Relaxed structures: TiVC2

In TiVC2, one Ti atom in 8 was replaced by Sc or Mn. All runs used one cell of 32 atoms, in which the atoms and the lattice relaxed.

Sc substituting for Ti in TiVC2 (P4/mmm), 1 in 8, relaxed in PBEsol:
{"group": "I4/mmm", "cell": {"a": 8.449, "c": 8.409}, "sites": [["C", "4d", 0, 0.5, 0.25], ["C", "4e", 0, 0, 0.2548], ["C", "8f", 0.25, 0.25, 0.25], ["C", "8i", 0, 0.2555, 0], ["C", "8j", 0, 0.2496, 0.5], ["Sc", "2a", 0, 0, 0], ["Ti", "2b", 0, 0, 0.5], ["Ti", "4c", 0, 0.5, 0], ["Ti", "8h", 0.2494, 0.2494, 0.5], ["V", "16n", 0, 0.2508, 0.2502]]}

Mn substituting for Ti in TiVC2 (P4/mmm), 1 in 8, spin-polarized, relaxed in PBEsol:
{"group": "I4/mmm", "cell": {"a": 8.378, "c": 8.357}, "sites": [["C", "4d", 0, 0.5, 0.25], ["C", "4e", 0, 0, 0.2454], ["C", "8f", 0.25, 0.25, 0.25], ["C", "8i", 0, 0.2451, 0], ["C", "8j", 0, 0.2497, 0.5], ["Mn", "2a", 0, 0, 0], ["Ti", "2b", 0, 0, 0.5], ["Ti", "4c", 0, 0.5, 0], ["Ti", "8h", 0.248, 0.248, 0], ["V", "16n", 0, 0.2509, 0.2515]]}
